Relaxed structures: AlP

In AlP, every Al atom was replaced by Ga or In. Each began in the structure of AlP, and the atoms and the lattice relaxed within its symmetry.

AlP (F-43m), relaxed in PBE (SIESTA):
{"group": "F-43m", "cell": {"a": 5.53}, "sites": [["Al", "4a", 0, 0, 0], ["P", "4d", 0.25, 0.25, 0.75]]}

InP (F-43m), relaxed in PBE (SIESTA):
{"group": "F-43m", "cell": {"a": 5.992}, "sites": [["In", "4a", 0, 0, 0], ["P", "4d", 0.25, 0.25, 0.75]]}

GaP (F-43m), held on the lattice of AlP, relaxed in PBEsol (Quantum ESPRESSO):
{"group": "F-43m", "cell": {"a": 5.468}, "sites": [["Ga", "4a", 0, 0, 0], ["P", "4d", 0.25, 0.25, 0.75]]}

GaP (F-43m), held on the lattice of AlP, relaxed in LDA (VASP):
{"group": "F-43m", "cell": {"a": 5.443}, "sites": [["Ga", "4a", 0, 0, 0], ["P", "4d", 0.25, 0.25, 0.75]]}

GaP (F-43m), held on the lattice of AlP, relaxed in SCAN (VASP):
{"group": "F-43m", "cell": {"a": 5.468}, "sites": [["Ga", "4a", 0, 0, 0], ["P", "4d", 0.25, 0.25, 0.75]]}

GaP (F-43m), held on the lattice of AlP, relaxed in PBE (SIESTA):
{"group": "F-43m", "cell": {"a": 5.53}, "sites": [["Ga", "4a", 0, 0, 0], ["P", "4d", 0.25, 0.25, 0.75]]}
